Cd4LaY (F-43m)

Cd4LaY was modelled from Mg4LaY (F-43m) by replacing Mg by Cd.

How was it computed?
The geometry is from r2SCAN (our DFT code, 500 eV cutoff) under symmetry constraints. Values from the hybrid HSE06 (our DFT code), PBEsol (our DFT code) and the machine-learned potential PET-OMAD-S follow a separate relaxation.

Computing times, on virtual CPUs of a shared AMD EPYC server
Method | k-points | One run
r2SCAN (our DFT code) | 8×8×8 | 65 s on 1 CPU
PBEsol (our DFT code) | 8×8×8 | 37 s on 1 CPU
rSCAN (GPAW) | 8×8×8 | not given
mBEEF (VASP) | 8×8×8 | not given
HSE06 (our DFT code) | 7×7×7 | 54 s on 8 CPUs
HSEsol (our DFT code) | 7×7×7 | 49 s on 8 CPUs
PET-OMAD-S | n/a | under 1 s on 1 CPU
One run is the wall time to compute the 6-atom cell from scratch, at fixed geometry with those k-points, plus any analysis of its bands, orbitals and charges, which differs between methods.

HSE06 tends to make a metal's bands too wide and its moments too large, so a GGA is often nearer to measurement. The density of states is a broadened average over interpolated bands, and can be 20% or more from the value at the Fermi level itself.

Where are the atoms?
Cubic, F-43m (No. 216), with a = 8.435 Å
Cd 16e (0.125, 0.125, 0.625)
Y 4c (1/4, 1/4, 1/4)
La 4a (0, 0, 0)

What is known of its stability?
At 0 K, r2SCAN finds no imaginary vibration at the zone centre.

What does the calculation predict?
Property | r2SCAN | HSE06 | PBEsol | PET-OMAD-S
Formation energy (eV/atom) | −0.357 | −0.356 | −0.328 | −0.330
Volume per atom (Å³) | 25.00 | 25.38 | 24.02 | 23.92
Bulk modulus (GPa) | n/a | 56 | 63 | 61
Density of states at E_F (states/eV per atom) | 0.75 | 0.59 | 0.89 | n/a
Shear modulus (GPa) | n/a | n/a | 31 | 27
Debye temperature from elasticity (K) | n/a | n/a | 229 | 213
Highest phonon at Γ (cm⁻¹) | 172 | 171 | 181 | 182

It has no band gap in r2SCAN, and the states at the Fermi level are mainly Y d and La d. It has none in HSE06 or HSEsol either.